Relaxed structures: GaBN2

Hydrostatic pressure was applied to GaBN2. The atoms and the lattice relaxed at each pressure.

GaBN2 (Aem2), at 1 GPa, relaxed in r2SCAN+rVV10 (VASP):
{"group": "Aem2", "cell": {"a": 5.813, "b": 5.987, "c": 4.784}, "sites": [["B", "4c", 0.1102, 0.25, 0.7445], ["Ga", "4c", 0.3561, 0.25, 0.2445], ["N", "4c", 0.0847, 0.25, 0.0502], ["N", "4c", 0.341, 0.25, 0.6274]]}

GaBN2 (Aem2), at 1 GPa, relaxed in rev-vdW-DF2 (VASP):
{"group": "Aem2", "cell": {"a": 5.829, "b": 6.061, "c": 4.807}, "sites": [["B", "4c", 0.1099, 0.25, 0.7448], ["Ga", "4c", 0.3567, 0.25, 0.2446], ["N", "4c", 0.0847, 0.25, 0.0502], ["N", "4c", 0.3403, 0.25, 0.6269]]}

GaBN2 (Aem2), at 2 GPa, relaxed in r2SCAN+rVV10 (VASP):
{"group": "Aem2", "cell": {"a": 5.814, "b": 5.89, "c": 4.775}, "sites": [["B", "4c", 0.1101, 0.25, 0.7446], ["Ga", "4c", 0.3559, 0.25, 0.244], ["N", "4c", 0.0845, 0.25, 0.0502], ["N", "4c", 0.3411, 0.25, 0.6278]]}

GaBN2 (Aem2), at 2 GPa, relaxed in rev-vdW-DF2 (VASP):
{"group": "Aem2", "cell": {"a": 5.83, "b": 5.942, "c": 4.798}, "sites": [["B", "4c", 0.1098, 0.25, 0.7448], ["Ga", "4c", 0.3564, 0.25, 0.2443], ["N", "4c", 0.0845, 0.25, 0.0502], ["N", "4c", 0.3404, 0.25, 0.6274]]}

GaBN2 (Aem2), at 4 GPa, relaxed in r2SCAN+rVV10 (VASP):
{"group": "Aem2", "cell": {"a": 5.818, "b": 5.714, "c": 4.758}, "sites": [["B", "4c", 0.1099, 0.25, 0.7446], ["Ga", "4c", 0.3554, 0.25, 0.2432], ["N", "4c", 0.0841, 0.25, 0.0501], ["N", "4c", 0.3412, 0.25, 0.6286]]}

GaBN2 (Aem2), at 4 GPa, relaxed in rev-vdW-DF2 (VASP):
{"group": "Aem2", "cell": {"a": 5.833, "b": 5.758, "c": 4.781}, "sites": [["B", "4c", 0.1096, 0.25, 0.7448], ["Ga", "4c", 0.3559, 0.25, 0.2435], ["N", "4c", 0.0841, 0.25, 0.05], ["N", "4c", 0.3405, 0.25, 0.6282]]}
